Monoclinic TlInSe from first principles

The starting structure is a calculated one from the Alexandria database (agm003611646).

How was it computed?
The geometry is from r2SCAN (VASP, 450 eV cutoff) under symmetry constraints. Values from PBEsol (GPAW) and the machine-learned potential PET-OMAD-S follow a separate relaxation.

Computing times, on virtual CPUs of a shared Intel Xeon server
Method | k-points | One run
r2SCAN (VASP) | 9×9×9 | not given
r2SCAN (GPAW) | 9×9×9 | 16 min on 8 CPUs
PBEsol (GPAW) | 9×9×9 | 6.4 min on 8 CPUs
TM (VASP) | 9×9×9 | not given
HSE06 (VASP) | 8×8×8 | not given
PET-OMAD-S | n/a | under 1 s on 1 CPU
One run is the wall time to compute the 6-atom cell from scratch, at fixed geometry with those k-points, plus any analysis of its bands, orbitals and charges, which differs between methods. HSE06 (VASP) takes its exact exchange from every second k-point along each axis.

The density of states is a broadened average over interpolated bands, and can be 20% or more from the value at the Fermi level itself.

What does the calculation predict?
Property | r2SCAN | PBEsol | PET-OMAD-S
Formation energy (eV/atom) | −0.425 | −0.295 | −0.306
Volume per atom (Å³) | 30.46 | 28.19 | 28.59
Bulk modulus (GPa) | n/a | n/a | 26
Density of states at E_F (states/eV per atom) | 0.15 | 0.25 | n/a

It has no band gap in r2SCAN. It has none in HSE06 either.

What is known of its stability?
At 0 K, PET-OMAD-S finds no imaginary vibration in a supercell of 24 atoms.

Where are the atoms?
The crystal is monoclinic (C2/m). Its primitive cell in extended XYZ format, in Å:
6
Lattice="-4.2443 0 0 2.1222 6.596 0.0156 2.1222 2.3166 -6.5231" pbc="T T T"
Se 0 6.662 -5.098
Se 0 2.25 -1.41
In 0 3.87 -6.225
In 0 5.043 -0.282
Tl -2.122 2.824 -3.816
Tl 2.122 6.088 -2.692